Computed properties of ScAl6BP8 (P3m1)

This crystal was modelled from InAl6BN8 (P3m1; itself made from AlN by substitution) by replacing In by Sc, then replacing N by P.

Method
Structure relaxed by r2SCAN in our DFT code. Also run on that structure: the hybrid HSE06 (our DFT code). Relaxed separately: PBEsol (our DFT code).

Computing times, on virtual CPUs of a shared AMD EPYC server
Method | k-points | One run
r2SCAN (our DFT code) | 8×8×1 | 47 s on 1 CPU
r2SCAN (VASP) | 8×8×1 | not given
PBEsol (our DFT code) | 8×8×1 | 25 s on 1 CPU
MGGAC (VASP) | 8×8×1 | not given
TPSS (VASP) | 8×8×1 | not given
HSE06 (our DFT code) | 5×5×1 | 66 s on 1 CPU
HISS+SOC (our DFT code) | 5×5×1 | 1.8 min on 4 CPUs
One run is the wall time to compute the 16-atom cell from scratch, at fixed geometry with those k-points, plus any analysis of its bands, orbitals and charges, which differs between methods.

A machine-learned potential finds that this structure, once disturbed, distorts and gains at least 21 meV per atom. The formation energy's elemental references include orthorhombic P.

Structure
data_ScAl6BP8
_symmetry_space_group_name_H-M 'P3m1'
_symmetry_Int_Tables_number 156
_cell_length_a 3.811
_cell_length_b 3.811
_cell_length_c 25.607
_cell_angle_alpha 90
_cell_angle_beta 90
_cell_angle_gamma 120
loop_
_atom_site_label
_atom_site_fract_x
_atom_site_fract_y
_atom_site_fract_z
B1 0.3333 0.6667 0.8798
P1 0.3333 0.6667 0.208
P2 0 0 0.083
P3 0.3333 0.6667 0.4786
P4 0 0 0.3321
P5 0.3333 0.6667 0.7293
P6 0 0 0.6044
P7 0.3333 0.6667 0.9576
P8 0 0 0.8547
Al1 0.3333 0.6667 0.1152
Al2 0 0 0.2401
Al3 0 0 0.5117
Al4 0.3333 0.6667 0.6365
Al5 0 0 0.7614
Al6 0 0 0.9903
Sc1 0.3333 0.6667 0.3772

Properties
Property | r2SCAN | HSE06 | PBEsol
Band gap (eV) | 1.00 | 1.49 | 0.71
Formation energy (eV/atom) | −0.616 | n/a | −0.460
Volume per atom (Å³) | 20.13 | n/a | 19.92
Harmonic-mean electron mass (m_e) | 0.206 | n/a | 0.214

In r2SCAN the gap is direct; the valence edge is mainly P p; the conduction edge is mainly B s and P s.

Stability
At 0 K, PBEsol finds it unstable, with imaginary vibration at the zone centre (down to 26i cm⁻¹).